Tetragonal KLaMn2O6 from first principles

The starting structure is that of SrTiO3 (Pm-3m), with Sr replaced by equal parts of K and La and Ti replaced by Mn in one ordered arrangement.

Structure relaxed by PBEsol in the program VASP.

Computing times, on virtual CPUs of a shared server
Method | k-points | One run
PBEsol (VASP) | 8×8×4 | 2.5 min on 4 CPUs
r2SCAN (VASP) | 8×8×4 | 5.5 min on 8 CPUs
One run is the wall time to compute the 10-atom cell from scratch, at fixed geometry with those k-points, plus any analysis of its bands, orbitals and charges, which differs between methods.

The density of states is a broadened average over interpolated bands, and can be 20% or more from the value at the Fermi level itself. The orbitals' densities at the program's own Fermi level add up to more than the PBEsol density of states. Two such values in three are over 10% too low, and some by half. PBEsol often misses the gap of magnetic compounds like this one. The formation energy's elemental references include antiferromagnetic fcc Mn. The spins were started parallel.

Formation energy (eV/atom): PBEsol gives −2.262
Spin moment per atom (μB): PBEsol gives 0.60
Volume per atom (Å³): PBEsol gives 10.93
Density of states at E_F (states/eV per atom): PBEsol gives 0.19

It has no band gap in PBEsol, and the states at the Fermi level are mainly Mn d and O p.

In PBEsol an antiparallel order lies 136 meV per Mn atom lower and has a gap of 0.05 eV.

The crystal is tetragonal (P4/mmm). Its primitive cell in extended XYZ format, in Å:
10
Lattice="3.7855 0 0 0 3.7855 0 0 0 7.6281" pbc="T T T"
O 0 1.893 1.75
O 1.893 0 1.75
O 1.893 1.893 0
O 0 1.893 5.878
O 1.893 0 5.878
O 1.893 1.893 3.814
K 0 0 3.814
Mn 1.893 1.893 1.978
Mn 1.893 1.893 5.65
La 0 0 0